Relaxed structures: SnS2

A uniaxial stress strained SnS2 along [1-100]. Positive strain is tensile. The atoms and the rest of the lattice relaxed, so that the only stress is the imposed one.

SnS2 (P-3m1), -1.2% uniaxial strain along [1-100], relaxed in PBE+D3(BJ):
{"group": "C2/m", "cell": {"a": 6.279, "b": 3.68, "c": 5.83, "beta": 90.13}, "sites": [["S", "4i", 0.1668, 0.5, 0.2546], ["Sn", "2a", 0, 0, 0]]}

SnS2 (P-3m1), -2.4% uniaxial strain along [1-100], relaxed in PBE+D3(BJ):
{"group": "C2/m", "cell": {"a": 6.203, "b": 3.692, "c": 5.85, "beta": 90.33}, "sites": [["S", "4i", 0.1669, 0.5, 0.2547], ["Sn", "2a", 0, 0, 0]]}

SnS2 (P-3m1), -3.6% uniaxial strain along [1-100], relaxed in PBE+D3(BJ):
{"group": "C2/m", "cell": {"a": 6.127, "b": 3.705, "c": 5.869, "beta": 90.59}, "sites": [["S", "4i", 0.1673, 0.5, 0.2548], ["Sn", "2a", 0, 0, 0]]}

SnS2 (P-3m1), -3.6% uniaxial strain along [1-100], other dimensions held, relaxed in PBE+D3(BJ):
{"group": "C2/m", "cell": {"a": 6.127, "b": 3.669, "c": 5.806, "beta": 90.0}, "sites": [["S", "4i", 0.1654, 0.5, 0.7418], ["Sn", "2a", 0, 0, 0]]}
